Ta2Ir5Co (Amm2)

The starting structure is a calculated one from the Open Quantum Materials Database.

Method
Structure relaxed by r2SCAN in the program VASP. Also run on that structure: the hybrid HSE06 (VASP). Relaxed separately: the machine-learned potential PET-OMat-S.

Computing times, on virtual CPUs of a shared Intel Xeon server
Method | k-points | One run
r2SCAN (VASP) | 9×8×8 | 3.8 min on 8 CPUs
r2SCAN-L (VASP) | 9×8×8 | 3.7 min on 4 CPUs
rSCAN (VASP) | 9×8×8 | 6 min on 4 CPUs
HSE06 (VASP) | 8×6×6 | 72 min on 16 CPUs
PET-OMat-S | n/a | under 1 s on 1 CPU
One run is the wall time to compute the 8-atom cell from scratch, at fixed geometry with those k-points, plus any analysis of its bands, orbitals and charges, which differs between methods. HSE06 (VASP) takes its exact exchange from every second k-point along each axis.

The properties listed below are for a state with no moment on Co. HSE06 tends to make a metal's bands too wide and its moments too large, so a GGA is often nearer to measurement. The density of states is a broadened average over interpolated bands, and can be 20% or more from the value at the Fermi level itself. The k-mesh alone can make changes of about 3% in the density of states, so its trend here is hardly resolved.

Structure
The crystal is orthorhombic (Amm2). Its primitive cell in JSON:
{"lattice_angstrom": [[-4.4172, 0.0, 0.0], [0.0, -2.7548, 4.7523], [0.0, 2.7548, 4.7523]], "species": ["Co", "Ta", "Ta", "Ir", "Ir", "Ir", "Ir", "Ir"], "fractional": [[0.0, 0.4957, 0.4957], [0.0, 0.9997, 0.9997], [0.5, 0.6644, 0.6644], [0.5, 0.1706, 0.1706], [0.0, 0.0052, 0.4983], [0.0, 0.4983, 0.0052], [0.5, 0.1772, 0.6599], [0.5, 0.6599, 0.1772]]}

Properties
Property | Method and value
Formation energy (eV/atom) | r2SCAN gives −0.615, PET-OMat-S gives −0.599
Volume per atom (Å³) | r2SCAN gives 14.46, PET-OMat-S gives 14.71
Bulk modulus (GPa) | PET-OMat-S gives 298
Density of states at E_F (states/eV per atom) | r2SCAN gives 0.44, HSE06 gives 0.27

It has no band gap in r2SCAN, and the states at the Fermi level are mainly Ir d and Co d. It has none in HSE06 either. The hybrid HSE12s in the program VASP has no result, as it failed a test of convergence.

Stability
At 0 K, PET-OMat-S finds no imaginary vibration in a supercell of 64 atoms.